Relaxed structures: Ni2AuSn2

In Ni2AuSn2 at 3 GPa, every Ni atom was replaced by Co, Cu, Pd or Ag. Each began in the structure of Ni2AuSn2, and the atoms and the lattice relaxed at 3 GPa within its symmetry.

Ni2AuSn2 (P3m1), at 3 GPa, relaxed in WC (SIESTA):
{"group": "P3m1", "cell": {"a": 4.247, "c": 5.252}, "sites": [["Au", "1b", "1/3", "2/3", 0.0141], ["Ni", "1b", "1/3", "2/3", 0.5138], ["Ni", "1c", "2/3", "1/3", 0.7587], ["Sn", "1a", 0, 0, 0.6945], ["Sn", "1c", "2/3", "1/3", 0.2689]]}

Co2AuSn2 (P3m1), at 3 GPa, spin-polarized, relaxed in r2SCAN (our DFT code):
{"group": "P3m1", "cell": {"a": 4.265, "c": 5.298}, "sites": [["Au", "1b", "1/3", "2/3", 0.0193], ["Co", "1b", "1/3", "2/3", 0.5171], ["Co", "1c", "2/3", "1/3", 0.7474], ["Sn", "1a", 0, 0, 0.7027], ["Sn", "1c", "2/3", "1/3", 0.2635]]}

Co2AuSn2 (P3m1), at 3 GPa, spin-polarized, relaxed in PBEsol (our DFT code):
{"group": "P3m1", "cell": {"a": 4.21, "c": 5.231}, "sites": [["Au", "1b", "1/3", "2/3", 0.0135], ["Co", "1b", "1/3", "2/3", 0.5138], ["Co", "1c", "2/3", "1/3", 0.7643], ["Sn", "1a", 0, 0, 0.6862], ["Sn", "1c", "2/3", "1/3", 0.2722]]}

Co2AuSn2 (P3m1), at 3 GPa, spin-polarized, relaxed in HSE06 (our DFT code) (doubtful):
{"group": "P3m1", "cell": {"a": 4.438, "c": 5.262}, "sites": [["Au", "1b", "1/3", "2/3", 0.0206], ["Co", "1b", "1/3", "2/3", 0.5194], ["Co", "1c", "2/3", "1/3", 0.7381], ["Sn", "1a", 0, 0, 0.7233], ["Sn", "1c", "2/3", "1/3", 0.2487]]}

Cu2AuSn2 (P3m1), at 3 GPa, relaxed in r2SCAN (our DFT code):
{"group": "P3m1", "cell": {"a": 4.422, "c": 5.319}, "sites": [["Au", "1b", "1/3", "2/3", 0.0152], ["Cu", "1b", "1/3", "2/3", 0.5095], ["Cu", "1c", "2/3", "1/3", 0.7556], ["Sn", "1a", 0, 0, 0.7117], ["Sn", "1c", "2/3", "1/3", 0.258]]}

Cu2AuSn2 (P3m1), at 3 GPa, relaxed in PBEsol (our DFT code):
{"group": "P3m1", "cell": {"a": 4.401, "c": 5.279}, "sites": [["Au", "1b", "1/3", "2/3", 0.013], ["Cu", "1b", "1/3", "2/3", 0.5084], ["Cu", "1c", "2/3", "1/3", 0.7581], ["Sn", "1a", 0, 0, 0.7116], ["Sn", "1c", "2/3", "1/3", 0.259]]}

Cu2AuSn2 (P3m1), at 3 GPa, relaxed in HSE06 (our DFT code):
{"group": "P3m1", "cell": {"a": 4.446, "c": 5.323}, "sites": [["Au", "1b", "1/3", "2/3", 0.0148], ["Cu", "1b", "1/3", "2/3", 0.5099], ["Cu", "1c", "2/3", "1/3", 0.7496], ["Sn", "1a", 0, 0, 0.7223], ["Sn", "1c", "2/3", "1/3", 0.2533]]}

Pd2AuSn2 (P3m1), at 3 GPa, relaxed in r2SCAN (our DFT code):
{"group": "P3m1", "cell": {"a": 4.432, "c": 5.601}, "sites": [["Au", "1b", "1/3", "2/3", 0.0191], ["Pd", "1b", "1/3", "2/3", 0.5062], ["Pd", "1c", "2/3", "1/3", 0.7728], ["Sn", "1a", 0, 0, 0.6892], ["Sn", "1c", "2/3", "1/3", 0.2628]]}

Pd2AuSn2 (P3m1), at 3 GPa, relaxed in PBEsol (our DFT code):
{"group": "P3m1", "cell": {"a": 4.413, "c": 5.552}, "sites": [["Au", "1b", "1/3", "2/3", 0.0174], ["Pd", "1b", "1/3", "2/3", 0.5061], ["Pd", "1c", "2/3", "1/3", 0.773], ["Sn", "1a", 0, 0, 0.6902], ["Sn", "1c", "2/3", "1/3", 0.2633]]}

Pd2AuSn2 (P3m1), at 3 GPa, relaxed in HSE06 (our DFT code):
{"group": "P3m1", "cell": {"a": 4.419, "c": 5.595}, "sites": [["Au", "1b", "1/3", "2/3", 0.0183], ["Pd", "1b", "1/3", "2/3", 0.506], ["Pd", "1c", "2/3", "1/3", 0.7709], ["Sn", "1a", 0, 0, 0.6915], ["Sn", "1c", "2/3", "1/3", 0.2633]]}

Ag2AuSn2 (P3m1), at 3 GPa, relaxed in r2SCAN (our DFT code) (doubtful: the cells may differ in a second way, such as a distortion that only some of them made, so their differences needn't come from the stated change):
{"group": "P3m1", "cell": {"a": 4.566, "c": 5.905}, "sites": [["Ag", "1b", "1/3", "2/3", 0.5081], ["Ag", "1c", "2/3", "1/3", 0.6772], ["Au", "1b", "1/3", "2/3", 0.0294], ["Sn", "1a", 0, 0, 0.822], ["Sn", "1c", "2/3", "1/3", 0.2132]]}

Ag2AuSn2 (P3m1), at 3 GPa, relaxed in PBEsol (our DFT code) (doubtful: the cells may differ in a second way, such as a distortion that only some of them made, so their differences needn't come from the stated change):
{"group": "P3m1", "cell": {"a": 4.557, "c": 5.762}, "sites": [["Ag", "1b", "1/3", "2/3", 0.5073], ["Ag", "1c", "2/3", "1/3", 0.689], ["Au", "1b", "1/3", "2/3", 0.0235], ["Sn", "1a", 0, 0, 0.8122], ["Sn", "1c", "2/3", "1/3", 0.218]]}

Ag2AuSn2 (P3m1), at 3 GPa, relaxed in HSE06 (our DFT code) (doubtful: the cells may differ in a second way, such as a distortion that only some of them made, so their differences needn't come from the stated change):
{"group": "P3m1", "cell": {"a": 4.596, "c": 5.843}, "sites": [["Ag", "1b", "1/3", "2/3", 0.5036], ["Ag", "1c", "2/3", "1/3", 0.6866], ["Au", "1b", "1/3", "2/3", 0.0212], ["Sn", "1a", 0, 0, 0.8238], ["Sn", "1c", "2/3", "1/3", 0.2148]]}

Ag2AuSn2 (P3m1), at 3 GPa, relaxed in WC (SIESTA) (doubtful: the cells may differ in a second way, such as a distortion that only some of them made, so their differences needn't come from the stated change):
{"group": "P3m1", "cell": {"a": 4.586, "c": 5.742}, "sites": [["Ag", "1b", "1/3", "2/3", 0.5062], ["Ag", "1c", "2/3", "1/3", 0.6952], ["Au", "1b", "1/3", "2/3", 0.018], ["Sn", "1a", 0, 0, 0.8097], ["Sn", "1c", "2/3", "1/3", 0.2209]]}
